Relaxed structures: Co3Ni5Si3Ge

Shear strain was applied to Co3Ni5Si3Ge between [001] and [100]. The strain is the decrease of the right angle between them, in hundredths of a radian. Indices refer to the conventional cell of the ordered crystal (Pm). Only the atoms relaxed in the strained cells.

Co3Ni5Si3Ge (Pm), relaxed in LDA (CP2K):
{"group": "Pm", "cell": {"a": 4.897, "b": 3.649, "c": 6.967, "beta": 90.01}, "sites": [["Co", "1a", 0.8274, 0, 0.5585], ["Co", "1b", 0.049, 0.5, 0.7884], ["Co", "1b", 0.6678, 0.5, 0.0694], ["Ge", "1a", 0.7948, 0, 0.8889], ["Ni", "1a", 0.3312, 0, 0.9376], ["Ni", "1a", 0.4559, 0, 0.2915], ["Ni", "1a", 0.9616, 0, 0.2153], ["Ni", "1b", 0.1705, 0.5, 0.4343], ["Ni", "1b", 0.5388, 0.5, 0.7065], ["Si", "1a", 0.2829, 0, 0.6118], ["Si", "1b", 0.2095, 0.5, 0.1072], ["Si", "1b", 0.7107, 0.5, 0.3905]]}

Co3Ni5Si3Ge (Pm), +1.12% shear strain between [001] and [100], relaxed in PBEsol (VASP):
{"group": "Pm", "cell": {"a": 4.931, "b": 3.691, "c": 7.053, "beta": 90.57}, "sites": [["Co", "1a", 0.8275, 0, 0.4421], ["Co", "1b", 0.0511, 0.5, 0.213], ["Co", "1b", 0.667, 0.5, 0.9304], ["Ge", "1a", 0.7984, 0, 0.1108], ["Ni", "1a", 0.3298, 0, 0.0626], ["Ni", "1a", 0.4549, 0, 0.709], ["Ni", "1a", 0.9596, 0, 0.7844], ["Ni", "1b", 0.1693, 0.5, 0.5648], ["Ni", "1b", 0.5416, 0.5, 0.2922], ["Si", "1a", 0.286, 0, 0.3882], ["Si", "1b", 0.2065, 0.5, 0.8925], ["Si", "1b", 0.7083, 0.5, 0.6099]]}

Co3Ni5Si3Ge (Pm), +1.12% shear strain between [001] and [100], relaxed in LDA (CP2K):
{"group": "Pm", "cell": {"a": 4.897, "b": 3.649, "c": 6.967, "beta": 90.63}, "sites": [["Co", "1a", 0.8276, 0, 0.4417], ["Co", "1b", 0.0489, 0.5, 0.2113], ["Co", "1b", 0.668, 0.5, 0.9303], ["Ge", "1a", 0.7945, 0, 0.111], ["Ni", "1a", 0.3306, 0, 0.0629], ["Ni", "1a", 0.4559, 0, 0.7086], ["Ni", "1a", 0.9618, 0, 0.7853], ["Ni", "1b", 0.1703, 0.5, 0.5654], ["Ni", "1b", 0.5388, 0.5, 0.2927], ["Si", "1a", 0.2833, 0, 0.3883], ["Si", "1b", 0.2096, 0.5, 0.8929], ["Si", "1b", 0.7107, 0.5, 0.6096]]}

Co3Ni5Si3Ge (Pm), +2.25% shear strain between [001] and [100], relaxed in PBEsol (VASP):
{"group": "Pm", "cell": {"a": 4.931, "b": 3.691, "c": 7.054, "beta": 91.21}, "sites": [["Co", "1a", 0.8277, 0, 0.4424], ["Co", "1b", 0.051, 0.5, 0.2128], ["Co", "1b", 0.6673, 0.5, 0.93], ["Ge", "1a", 0.7981, 0, 0.1106], ["Ni", "1a", 0.3293, 0, 0.0631], ["Ni", "1a", 0.4548, 0, 0.7093], ["Ni", "1a", 0.9597, 0, 0.785], ["Ni", "1b", 0.1691, 0.5, 0.5646], ["Ni", "1b", 0.5417, 0.5, 0.2914], ["Si", "1a", 0.2865, 0, 0.3884], ["Si", "1b", 0.2066, 0.5, 0.8927], ["Si", "1b", 0.7082, 0.5, 0.6099]]}

Co3Ni5Si3Ge (Pm), +2.25% shear strain between [001] and [100], relaxed in LDA (CP2K):
{"group": "Pm", "cell": {"a": 4.897, "b": 3.649, "c": 6.968, "beta": 91.28}, "sites": [["Co", "1a", 0.8279, 0, 0.4419], ["Co", "1b", 0.0488, 0.5, 0.2111], ["Co", "1b", 0.6682, 0.5, 0.9298], ["Ge", "1a", 0.7943, 0, 0.1109], ["Ni", "1a", 0.3301, 0, 0.0634], ["Ni", "1a", 0.4558, 0, 0.7089], ["Ni", "1a", 0.9619, 0, 0.7859], ["Ni", "1b", 0.1701, 0.5, 0.5653], ["Ni", "1b", 0.5389, 0.5, 0.2919], ["Si", "1a", 0.2837, 0, 0.3884], ["Si", "1b", 0.2097, 0.5, 0.893], ["Si", "1b", 0.7106, 0.5, 0.6095]]}

Co3Ni5Si3Ge (Pm), +3.38% shear strain between [001] and [100], relaxed in PBEsol (VASP):
{"group": "Pm", "cell": {"a": 4.931, "b": 3.691, "c": 7.054, "beta": 91.86}, "sites": [["Co", "1a", 0.828, 0, 0.4425], ["Co", "1b", 0.051, 0.5, 0.2126], ["Co", "1b", 0.6675, 0.5, 0.9295], ["Ge", "1a", 0.7979, 0, 0.1104], ["Ni", "1a", 0.3288, 0, 0.0636], ["Ni", "1a", 0.4546, 0, 0.7096], ["Ni", "1a", 0.9598, 0, 0.7855], ["Ni", "1b", 0.1688, 0.5, 0.5645], ["Ni", "1b", 0.5419, 0.5, 0.2905], ["Si", "1a", 0.287, 0, 0.3886], ["Si", "1b", 0.2066, 0.5, 0.8929], ["Si", "1b", 0.7081, 0.5, 0.6098]]}

Co3Ni5Si3Ge (Pm), +3.38% shear strain between [001] and [100], relaxed in LDA (CP2K):
{"group": "Pm", "cell": {"a": 4.898, "b": 3.649, "c": 6.968, "beta": 91.93}, "sites": [["Co", "1a", 0.8282, 0, 0.4421], ["Co", "1b", 0.0488, 0.5, 0.2109], ["Co", "1b", 0.6683, 0.5, 0.9293], ["Ge", "1a", 0.7941, 0, 0.1107], ["Ni", "1a", 0.3297, 0, 0.0639], ["Ni", "1a", 0.4556, 0, 0.7091], ["Ni", "1a", 0.9618, 0, 0.7865], ["Ni", "1b", 0.1699, 0.5, 0.5652], ["Ni", "1b", 0.5392, 0.5, 0.2911], ["Si", "1a", 0.2842, 0, 0.3886], ["Si", "1b", 0.2097, 0.5, 0.8932], ["Si", "1b", 0.7104, 0.5, 0.6094]]}
